Relaxed structures: ZrPtSi

Films of ZrPtSi with (10-10) faces were cut to different thicknesses. Each has the bulk's composition, and bare surfaces. Indices refer to the conventional cell of the ordered crystal (P63mc). The in-plane lattice was held at the bulk's, and all atoms relaxed.

The (10-10) surface of ZrPtSi (P63mc), 3.6 Å film, relaxed in r2SCAN:
6
Lattice="4.2178 0 0 0 6.6957 0 0 0 15.4295" pbc="T T F"
Pt 0 1.081 6.594
Si 0 5.332 6.636
Zr 2.109 3.402 7.337
Zr 2.109 0.054 8.092
Si 0 1.985 8.793
Pt 0 4.429 8.836

The (10-10) surface of ZrPtSi (P63mc), 3.6 Å film, relaxed in PBEsol:
6
Lattice="4.2077 0 0 0 6.5745 0 0 0 15.4295" pbc="T T F"
Pt 0 1.116 6.611
Si 0 5.237 6.593
Zr 2.104 3.284 7.35
Zr 2.104 6.571 8.08
Si 0 1.95 8.837
Pt 0 4.403 8.818

The (10-10) surface of ZrPtSi (P63mc), 7.3 Å film, relaxed in r2SCAN:
12
Lattice="4.2178 0 0 0 6.6957 0 0 0 19.0737" pbc="T T F"
Si 0 5.031 6.616
Pt 0 1.375 6.7
Zr 2.109 3.346 7.499
Zr 2.109 6.59 7.555
Si 0 2.009 8.98
Pt 0 4.626 9.083
Pt 2.109 1.278 9.991
Si 2.109 5.357 10.094
Zr 0 3.243 11.519
Zr 0 6.694 11.574
Pt 2.109 4.723 12.374
Si 2.109 1.683 12.457

The (10-10) surface of ZrPtSi (P63mc), 7.3 Å film, relaxed in PBEsol:
12
Lattice="4.2077 0 0 0 6.5745 0 0 0 19.0737" pbc="T T F"
Si 0 4.945 6.61
Pt 0 1.345 6.701
Zr 2.104 3.271 7.5
Zr 2.104 6.471 7.567
Si 0 1.967 8.987
Pt 0 4.564 9.069
Pt 2.104 1.276 10.005
Si 2.104 5.254 10.087
Zr 0 3.184 11.507
Zr 0 6.559 11.573
Pt 2.104 4.632 12.372
Si 2.104 1.657 12.464

The (10-10) surface of ZrPtSi (P63mc), 10.9 Å film, relaxed in r2SCAN:
18
Lattice="4.2178 0 0 0 6.6957 0 0 0 22.7179" pbc="T T F"
Si 0 5.207 6.625
Pt 0 1.06 6.77
Zr 2.109 3.332 7.301
Zr 2.109 6.554 8.023
Si 0 2.133 8.881
Pt 0 4.652 9.038
Pt 2.109 1.944 10.088
Si 2.109 4.58 10.261
Zr 0 6.678 10.941
Zr 0 3.33 11.777
Si 2.109 1.232 12.457
Pt 2.109 5.292 12.63
Pt 0 1.304 13.68
Si 0 5.481 13.837
Zr 2.109 3.207 14.695
Zr 2.109 6.68 15.416
Pt 0 4.408 15.948
Si 0 1.859 16.093

The (10-10) surface of ZrPtSi (P63mc), 10.9 Å film, relaxed in PBEsol:
18
Lattice="4.2077 0 0 0 6.5745 0 0 0 22.7179" pbc="T T F"
Si 0 5.104 6.634
Pt 0 1.061 6.755
Zr 2.104 3.248 7.315
Zr 2.104 6.431 8.037
Si 0 2.054 8.896
Pt 0 4.551 9.032
Pt 2.104 1.94 10.092
Si 2.104 4.531 10.264
Zr 0 6.567 10.937
Zr 0 3.279 11.781
Si 2.104 1.243 12.454
Pt 2.104 5.228 12.625
Pt 0 1.264 13.686
Si 0 5.341 13.822
Zr 2.104 3.144 14.681
Zr 2.104 6.535 15.403
Pt 0 4.348 15.963
Si 0 1.816 16.084

The (10-10) surface of ZrPtSi (P63mc), 14.6 Å film, relaxed in r2SCAN:
24
Lattice="4.2178 0 0 0 6.6957 0 0 0 26.3621" pbc="T T F"
Si 0 5.142 6.562
Pt 0 1.167 6.703
Zr 2.109 3.372 7.444
Zr 2.109 6.585 7.734
Si 0 2.017 8.926
Pt 0 4.583 9.021
Pt 2.109 1.316 10.125
Si 2.109 5.171 10.157
Zr 0 0.042 11.308
Zr 0 3.371 11.426
Si 2.109 1.877 12.562
Pt 2.109 4.618 12.598
Pt 0 1.27 13.764
Si 0 5.225 13.8
Zr 2.109 0.023 14.936
Zr 2.109 3.39 15.054
Si 0 1.823 16.206
Pt 0 4.664 16.237
Pt 2.109 1.235 17.341
Si 2.109 5.365 17.436
Zr 0 3.237 18.628
Zr 0 0.024 18.918
Pt 2.109 4.515 19.659
Si 2.109 1.794 19.8

The (10-10) surface of ZrPtSi (P63mc), 14.6 Å film, relaxed in PBEsol:
24
Lattice="4.2077 0 0 0 6.5745 0 0 0 26.3621" pbc="T T F"
Si 0 5.085 6.628
Pt 0 1.073 6.748
Zr 2.104 3.244 7.374
Zr 2.104 6.43 7.966
Si 0 2.014 8.918
Pt 0 4.496 9.041
Pt 2.104 1.71 10.11
Si 2.104 4.828 10.207
Zr 0 6.574 11.188
Zr 0 3.274 11.541
Si 2.104 1.819 12.583
Pt 2.104 4.579 12.643
Pt 0 1.292 13.719
Si 0 5.106 13.779
Zr 2.104 6.561 14.821
Zr 2.104 3.286 15.174
Si 0 1.541 16.155
Pt 0 4.998 16.252
Pt 2.104 1.209 17.322
Si 2.104 5.301 17.445
Zr 0 3.143 18.396
Zr 0 6.531 18.988
Pt 2.104 4.36 19.614
Si 2.104 1.798 19.735
